Relaxed structures: SnGeHf2O8

One point defect at a time was put into SnGeHf2O8: O vacancy (site 3 of 4); Hf vacancy (site 2 of 2). The perfect cell has 24 atoms. Its lattice was held, and the atoms relaxed.

A neutral O vacancy (site 3 of 4) in SnGeHf2O8 (Cmm2), 24-atom cell, relaxed in PBE (GPAW):
23
Lattice="0 0 -6.7347 6.7437 0 0 -3.3719 -6.3413 3.3673" pbc="T T T"
O 0.185 -1.747 -5.479
O 3.258 -1.742 -4.655
Hf -3.292 -6.334 -3.367
O -1.221 -6.299 -3.367
Sn 0.023 -4.681 -3.367
O 1.427 -3.202 -3.367
Ge 3.387 -3.229 -3.367
O -1.401 -3.116 -3.367
Hf 0.055 -1.588 -3.367
O 5.336 -0.115 -3.367
Hf 3.252 -0.039 -3.367
O 3.424 -4.685 -2.121
O 3.258 -1.742 -2.08
O 0.058 -4.659 -1.257
O 0.185 -1.747 -1.255
O -2.177 -6.212 0
Sn 2.988 -4.587 0
Ge -0.106 -3.185 0
O 4.844 -3.049 0
Hf 3.454 -1.614 0
O 4.722 -0.025 0
O 0.058 -4.659 1.257
O 3.424 -4.685 2.121

A neutral Hf vacancy (site 2 of 2) in SnGeHf2O8 (Cmm2), 24-atom cell, spin-polarized, relaxed in PBE (GPAW):
23
Lattice="0 0 -6.7347 6.7437 0 0 -3.3719 -6.3413 3.3673" pbc="T T T"
O 0 -1.74 -5.45
O 3.372 -1.752 -4.477
O -1.364 -6.219 -3.367
O 1.364 -6.219 -3.367
Sn 0 -4.757 -3.367
Ge 3.372 -3.288 -3.367
O -1.413 -3.17 -3.367
O 1.413 -3.17 -3.367
Hf 0 -1.602 -3.367
O 3.372 -1.752 -2.257
O 3.372 -4.676 -2.083
O 0 -4.65 -1.284
O 0 -1.74 -1.285
O -2.085 -6.287 0
Hf 0 -6.284 0
O 2.085 -6.287 0
Sn 3.372 -4.583 0
Ge 0 -3.183 0
O 1.876 -3.185 0
O 4.868 -3.185 0
Hf 0 -0.093 0
O 0 -4.65 1.284
O 3.372 -4.676 2.083
